Relaxed structures: HfCrRuAl

One point defect at a time was put into HfCrRuAl: Al vacancy; Ru vacancy; Hf-on-Ru antisite. The perfect cell has 32 atoms. Its lattice was held, and the atoms relaxed.

HfCrRuAl (F-43m), spin-polarized, relaxed in TM (VASP):
{"group": "F-43m", "cell": {"a": 6.237}, "sites": [["Al", "4b", 0, 0, 0.5], ["Cr", "4d", 0.25, 0.25, 0.75], ["Hf", "4a", 0, 0, 0], ["Ru", "4c", 0.25, 0.25, 0.25]]}

A neutral Al vacancy in HfCrRuAl (F-43m), 32-atom cell, spin-polarized, relaxed in r2SCAN (our DFT code):
{"group": "F-43m", "cell": {"a": 12.556}, "sites": [["Al", "4c", 0.25, 0.25, 0.25], ["Al", "24f", 0, 0, 0.2512], ["Cr", "16e", 0.1253, 0.1253, 0.1253], ["Cr", "16e", 0.1265, 0.1265, 0.6265], ["Hf", "4a", 0, 0, 0], ["Hf", "4b", 0, 0, 0.5], ["Hf", "24g", 0.0008, 0.25, 0.25], ["Ru", "16e", 0.1227, 0.1227, 0.8773], ["Ru", "16e", 0.1252, 0.1252, 0.3748]]}

A neutral Al vacancy in HfCrRuAl (F-43m), 32-atom cell, spin-polarized, relaxed in PBEsol (our DFT code):
{"group": "F-43m", "cell": {"a": 12.452}, "sites": [["Al", "4c", 0.25, 0.25, 0.25], ["Al", "24f", 0, 0, 0.2512], ["Cr", "16e", 0.1254, 0.1254, 0.1254], ["Cr", "16e", 0.1275, 0.1275, 0.6275], ["Hf", "4a", 0, 0, 0], ["Hf", "4b", 0, 0, 0.5], ["Hf", "24g", 0.0007, 0.25, 0.25], ["Ru", "16e", 0.1232, 0.1232, 0.8768], ["Ru", "16e", 0.1252, 0.1252, 0.3748]]}

A neutral Al vacancy in HfCrRuAl (F-43m), 32-atom cell, spin-polarized, relaxed in TM (VASP):
{"group": "F-43m", "cell": {"a": 12.473}, "sites": [["Al", "4c", 0.25, 0.25, 0.25], ["Al", "24f", 0, 0, 0.2511], ["Cr", "16e", 0.1252, 0.1252, 0.1252], ["Cr", "16e", 0.127, 0.127, 0.627], ["Hf", "4a", 0, 0, 0], ["Hf", "4b", 0, 0, 0.5], ["Hf", "24g", 0.0008, 0.25, 0.25], ["Ru", "16e", 0.1231, 0.1231, 0.8769], ["Ru", "16e", 0.1252, 0.1252, 0.3748]]}

A neutral Ru vacancy in HfCrRuAl (F-43m), 32-atom cell, spin-polarized, relaxed in r2SCAN (our DFT code):
{"group": "F-43m", "cell": {"a": 12.556}, "sites": [["Al", "16e", 0.1257, 0.1257, 0.3743], ["Al", "16e", 0.1264, 0.1264, 0.8736], ["Cr", "4c", 0.25, 0.25, 0.25], ["Cr", "4d", 0.25, 0.25, 0.75], ["Cr", "24f", 0, 0, 0.2542], ["Hf", "16e", 0.1192, 0.1192, 0.1192], ["Hf", "16e", 0.1248, 0.1248, 0.6248], ["Ru", "4b", 0, 0, 0.5], ["Ru", "24g", 0.0011, 0.25, 0.25]]}

A neutral Ru vacancy in HfCrRuAl (F-43m), 32-atom cell, spin-polarized, relaxed in PBEsol (our DFT code):
{"group": "F-43m", "cell": {"a": 12.452}, "sites": [["Al", "16e", 0.1261, 0.1261, 0.3739], ["Al", "16e", 0.1262, 0.1262, 0.8739], ["Cr", "4c", 0.25, 0.25, 0.25], ["Cr", "4d", 0.25, 0.25, 0.75], ["Cr", "24f", 0, 0, 0.2545], ["Hf", "16e", 0.1186, 0.1186, 0.1186], ["Hf", "16e", 0.1251, 0.1251, 0.6251], ["Ru", "4b", 0, 0, 0.5], ["Ru", "24g", 0.0012, 0.25, 0.25]]}

A neutral Ru vacancy in HfCrRuAl (F-43m), 32-atom cell, spin-polarized, relaxed in TM (VASP):
{"group": "F-43m", "cell": {"a": 12.473}, "sites": [["Al", "16e", 0.126, 0.126, 0.874], ["Al", "16e", 0.126, 0.126, 0.374], ["Cr", "4c", 0.25, 0.25, 0.25], ["Cr", "4d", 0.25, 0.25, 0.75], ["Cr", "24f", 0, 0, 0.2549], ["Hf", "16e", 0.1181, 0.1181, 0.1181], ["Hf", "16e", 0.1251, 0.1251, 0.6251], ["Ru", "4b", 0, 0, 0.5], ["Ru", "24g", 0.0012, 0.25, 0.25]]}

A neutral Hf-on-Ru antisite in HfCrRuAl (F-43m), 32-atom cell, spin-polarized, relaxed in r2SCAN (our DFT code) (doubtful):
{"group": "F-43m", "cell": {"a": 12.556}, "sites": [["Al", "16e", 0.1235, 0.1235, 0.3765], ["Al", "16e", 0.1294, 0.1294, 0.8706], ["Cr", "4c", 0.25, 0.25, 0.25], ["Cr", "4d", 0.25, 0.25, 0.75], ["Cr", "24f", 0, 0, 0.2461], ["Hf", "4a", 0, 0, 0], ["Hf", "16e", 0.124, 0.124, 0.624], ["Hf", "16e", 0.1304, 0.1304, 0.1304], ["Ru", "4b", 0, 0, 0.5], ["Ru", "24g", 0.0005, 0.25, 0.75]]}

A neutral Hf-on-Ru antisite in HfCrRuAl (F-43m), 32-atom cell, spin-polarized, relaxed in PBEsol (our DFT code) (doubtful):
{"group": "F-43m", "cell": {"a": 12.452}, "sites": [["Al", "16e", 0.1236, 0.1236, 0.3764], ["Al", "16e", 0.1298, 0.1298, 0.8702], ["Cr", "4c", 0.25, 0.25, 0.25], ["Cr", "4d", 0.25, 0.25, 0.75], ["Cr", "24f", 0, 0, 0.2446], ["Hf", "4a", 0, 0, 0], ["Hf", "16e", 0.1241, 0.1241, 0.6241], ["Hf", "16e", 0.1307, 0.1307, 0.1307], ["Ru", "4b", 0, 0, 0.5], ["Ru", "24g", 0.0003, 0.25, 0.75]]}

A neutral Hf-on-Ru antisite in HfCrRuAl (F-43m), 32-atom cell, spin-polarized, relaxed in TM (VASP) (doubtful):
{"group": "F-43m", "cell": {"a": 12.473}, "sites": [["Al", "16e", 0.1238, 0.1238, 0.3762], ["Al", "16e", 0.1295, 0.1295, 0.8705], ["Cr", "4c", 0.25, 0.25, 0.25], ["Cr", "4d", 0.25, 0.25, 0.75], ["Cr", "24f", 0, 0, 0.2454], ["Hf", "4a", 0, 0, 0], ["Hf", "16e", 0.1241, 0.1241, 0.6241], ["Hf", "16e", 0.1304, 0.1304, 0.1304], ["Ru", "4b", 0, 0, 0.5], ["Ru", "24g", 0.0004, 0.25, 0.75]]}
